Relaxed structures: ScAu4Zn3

One point defect at a time was put into ScAu4Zn3: Sc vacancy; Zn vacancy (site 2 of 3); Zn vacancy (site 3 of 3). The perfect cell has 32 atoms. Its lattice was held, and the atoms relaxed.

ScAu4Zn3 (P4/mmm), relaxed in r2SCAN+SOC:
{"group": "P4/mmm", "cell": {"a": 4.497, "c": 6.514}, "sites": [["Au", "4i", 0, 0.5, 0.2626], ["Sc", "1a", 0, 0, 0], ["Zn", "1b", 0, 0, 0.5], ["Zn", "1c", 0.5, 0.5, 0], ["Zn", "1d", 0.5, 0.5, 0.5]]}

A neutral Sc vacancy in ScAu4Zn3 (P4/mmm), 32-atom cell, relaxed in r2SCAN:
{"group": "I4/mmm", "cell": {"a": 9.023, "c": 13.032}, "sites": [["Au", "16n", 0, 0.2386, 0.1229], ["Au", "16n", 0, 0.2513, 0.3673], ["Sc", "2b", 0, 0, 0.5], ["Sc", "4c", 0, 0.5, 0], ["Zn", "4d", 0, 0.5, 0.25], ["Zn", "4e", 0, 0, 0.2501], ["Zn", "8f", 0.25, 0.25, 0.25], ["Zn", "8h", 0.2481, 0.2481, 0]]}

A neutral Sc vacancy in ScAu4Zn3 (P4/mmm), 32-atom cell, relaxed in PBEsol:
{"group": "I4/mmm", "cell": {"a": 8.963, "c": 12.916}, "sites": [["Au", "16n", 0, 0.2381, 0.1222], ["Au", "16n", 0, 0.2512, 0.3672], ["Sc", "2b", 0, 0, 0.5], ["Sc", "4c", 0, 0.5, 0], ["Zn", "4d", 0, 0.5, 0.25], ["Zn", "4e", 0, 0, 0.2501], ["Zn", "8f", 0.25, 0.25, 0.25], ["Zn", "8h", 0.2498, 0.2498, 0]]}

A neutral Zn vacancy (site 2 of 3) in ScAu4Zn3 (P4/mmm), 32-atom cell, relaxed in r2SCAN:
{"group": "I4/mmm", "cell": {"a": 9.023, "c": 13.032}, "sites": [["Au", "16n", 0, 0.2437, 0.3537], ["Au", "16n", 0, 0.2551, 0.1173], ["Sc", "8h", 0.2296, 0.2296, 0.5], ["Zn", "2a", 0, 0, 0], ["Zn", "4c", 0, 0.5, 0], ["Zn", "4d", 0, 0.5, 0.25], ["Zn", "4e", 0, 0, 0.2319], ["Zn", "8f", 0.25, 0.25, 0.25]]}

A neutral Zn vacancy (site 2 of 3) in ScAu4Zn3 (P4/mmm), 32-atom cell, relaxed in PBEsol:
{"group": "I4/mmm", "cell": {"a": 8.963, "c": 12.916}, "sites": [["Au", "16n", 0, 0.2442, 0.3559], ["Au", "16n", 0, 0.2545, 0.1187], ["Sc", "8h", 0.232, 0.232, 0.5], ["Zn", "2a", 0, 0, 0], ["Zn", "4c", 0, 0.5, 0], ["Zn", "4d", 0, 0.5, 0.25], ["Zn", "4e", 0, 0, 0.2343], ["Zn", "8f", 0.25, 0.25, 0.25]]}

A neutral Zn vacancy (site 3 of 3) in ScAu4Zn3 (P4/mmm), 32-atom cell, relaxed in r2SCAN:
{"group": "I4/mmm", "cell": {"a": 9.023, "c": 13.032}, "sites": [["Au", "16n", 0, 0.2419, 0.3846], ["Au", "16n", 0, 0.2514, 0.1195], ["Sc", "8f", 0.25, 0.25, 0.25], ["Zn", "2a", 0, 0, 0], ["Zn", "4c", 0, 0.5, 0], ["Zn", "4d", 0, 0.5, 0.25], ["Zn", "4e", 0, 0, 0.254], ["Zn", "8h", 0.2489, 0.2489, 0.5]]}

A neutral Zn vacancy (site 3 of 3) in ScAu4Zn3 (P4/mmm), 32-atom cell, relaxed in PBEsol:
{"group": "I4/mmm", "cell": {"a": 8.963, "c": 12.916}, "sites": [["Au", "16n", 0, 0.241, 0.3845], ["Au", "16n", 0, 0.2515, 0.1194], ["Sc", "8f", 0.25, 0.25, 0.25], ["Zn", "2a", 0, 0, 0], ["Zn", "4c", 0, 0.5, 0], ["Zn", "4d", 0, 0.5, 0.25], ["Zn", "4e", 0, 0, 0.2521], ["Zn", "8h", 0.2491, 0.2491, 0.5]]}

A neutral Zn vacancy (site 3 of 3) in ScAu4Zn3 (P4/mmm), 32-atom cell, relaxed in r2SCAN+SOC:
{"group": "I4/mmm", "cell": {"a": 8.994, "c": 13.027}, "sites": [["Au", "16n", 0, 0.2406, 0.3849], ["Au", "16n", 0, 0.252, 0.1191], ["Sc", "8f", 0.25, 0.25, 0.25], ["Zn", "2a", 0, 0, 0], ["Zn", "4c", 0, 0.5, 0], ["Zn", "4d", 0, 0.5, 0.25], ["Zn", "4e", 0, 0, 0.2524], ["Zn", "8h", 0.2491, 0.2491, 0.5]]}
